Relaxed structures: SbO2

Films of SbO2 with (001) faces were cut to different thicknesses. Each has the bulk's composition, and bare surfaces. The in-plane lattice was held at the bulk's, and all atoms relaxed.

The (001) surface of SbO2 (C2/c), 6.5 Å film, relaxed in PBEsol (VASP) (doubtful: the cells may differ in a second way, such as a distortion that only some of them made, so their differences needn't come from the stated change):
15
Lattice="6.4985 0.0001 0 -1.8281 4.5185 0 0 0 19.055" pbc="T T F"
O 3.096 1.72 6.735
Sb 0.896 1.751 6.75
O 4.662 4.455 6.977
Sb 3.897 2.898 8.099
O -0.611 2.444 8.165
O 1.766 3.056 8.254
O 3.805 1.234 9.365
Sb 0.36 3.749 9.528
O 4.303 4.065 9.69
O -0.169 2.273 10.801
O 1.965 3.486 10.89
Sb 4.908 0.678 10.956
O 3.275 1.265 12.078
O 6.302 0.388 12.32
Sb 1.363 1.94 12.305

The (001) surface of SbO2 (C2/c), 14.3 Å film, relaxed in PBEsol (VASP) (doubtful: the cells may differ in a second way, such as a distortion that only some of them made, so their differences needn't come from the stated change):
33
Lattice="6.4985 0.0001 0 -1.8281 4.5185 0 0 0 26.8753" pbc="T T F"
Sb 1.186 1.835 6.646
O 3.384 1.751 6.623
O 0.234 0.032 6.83
Sb 4.192 2.975 7.935
O -0.308 2.572 7.985
O 2.095 3.133 8.179
O 4.118 1.426 9.298
Sb 0.655 3.959 9.337
O 4.578 4.136 9.529
O 0.345 2.288 10.533
Sb 5.392 0.862 10.701
O 2.139 3.945 10.965
O 4.405 2.015 12.014
Sb 1.83 2.24 12.085
O 0.148 0.315 12.164
O 0.432 3.249 13.211
Sb 4.915 3.303 13.438
O 2.9 3.357 13.664
O 5.012 1.772 14.711
Sb 1.501 4.366 14.79
O 0.755 0.072 14.861
O 1.193 2.661 15.91
Sb -0.232 1.226 16.174
O 2.987 4.318 16.342
O 5.252 2.47 17.347
Sb 2.677 2.647 17.538
O 1.041 0.661 17.577
O 1.236 3.472 18.696
Sb -0.861 3.631 18.94
O 3.64 4.034 18.89
O 4.926 2.055 20.045
Sb 3.974 0.253 20.229
O 1.776 0.336 20.252
